Relaxed structures: WO3

The crystal structure of WO3 was changed from P-421m to P4/ncc, Pm-3m, P6/mmm or P4/nmm. The composition was held, and the atoms and the lattice relaxed within each structure's symmetry.

WO3 (P-421m), relaxed in PBEsol (CP2K):
{"group": "P-42_1m", "cell": {"a": 7.553, "c": 3.858}, "sites": [["O", "4e", 0.244, 0.744, 0.5107], ["O", "8f", 0.0058, 0.2506, 0.0025], ["W", "4e", 0.2321, 0.7321, 0.0523]]}

WO3 (P4/ncc), relaxed in PBEsol (CP2K):
{"group": "P4/ncc", "origin": 2, "cell": {"a": 5.23, "c": 7.817}, "sites": [["O", "4c", 0.25, 0.25, 0.4938], ["O", "8f", 0.0427, 0.5427, 0.25], ["W", "4c", 0.25, 0.25, 0.2184]]}

WO3 (Pm-3m), relaxed in PBEsol (CP2K):
{"group": "Pm-3m", "cell": {"a": 3.787}, "sites": [["O", "3d", 0, 0, 0.5], ["W", "1a", 0, 0, 0]]}

WO3 (P6/mmm), relaxed in PBEsol (CP2K):
{"group": "P6/mmm", "cell": {"a": 7.367, "c": 3.788}, "sites": [["O", "3g", 0, 0.5, 0.5], ["O", "6l", 0.2146, 0.4291, 0], ["W", "3f", 0, 0.5, 0]]}

WO3 (P4/nmm), relaxed in PBEsol (CP2K):
{"group": "P4/nmm", "origin": 2, "cell": {"a": 5.304, "c": 3.905}, "sites": [["O", "2c", 0.25, 0.25, 0.5111], ["O", "4d", 0, 0, 0], ["W", "2c", 0.25, 0.25, 0.0616]]}
